Al2AsP (Pmmm)

Al2AsP was derived from AlN (F-43m) by replacing N by P, then relaxing it anew from the rocksalt structure, then making a 3 + 3 superlattice of P and As (110) planes.

Structure relaxed by PBE in the program VASP. Also run on that structure: SCAN (GPAW). Relaxed separately: the machine-learned potential PET-OMAD-S.

Computing times, on virtual CPUs of a shared server
Method | k-points | One run
PBE (VASP) | 9×7×3 | not given
SCAN (GPAW) | 9×7×3 | 3.3 min on 4 CPUs
PET-OMAD-S | n/a | under 1 s on 1 CPU
One run is the wall time to compute the 12-atom cell from scratch, at fixed geometry with those k-points, plus any analysis of its bands, orbitals and charges, which differs between methods.

The density of states is a broadened average over interpolated bands, and can be 20% or more from the value at the Fermi level itself. The formation energy's elemental references include orthorhombic P.

The crystal is orthorhombic, Pmmm (No. 47), with a = 3.636 Å, b = 5.199 Å, c = 11.091 Å. Its sites are As 2q (0, 0, 0.1708), 1f (1/2, 1/2, 0); P 1c (0, 0, 1/2), 2t (1/2, 1/2, 0.3387); Al 2r (0, 1/2, 0.1808), 1g (0, 1/2, 1/2), 1b (1/2, 0, 0), 2s (1/2, 0, 0.3447).

At 0 K, PET-OMAD-S finds it unstable, with imaginary vibration at the zone centre (down to 25i cm⁻¹).

Property | PBE | PET-OMAD-S | SCAN
Formation energy (eV/atom) | −0.271 | −0.297 | n/a
Volume per atom (Å³) | 17.47 | 16.97 | n/a
Bulk modulus (GPa) | n/a | 94 | n/a
Density of states within 0.4 eV of E_F (states/eV per atom) | 0.33 | n/a | 0.29

It has no band gap in PBE, and the states at the Fermi level are mainly As p and P p.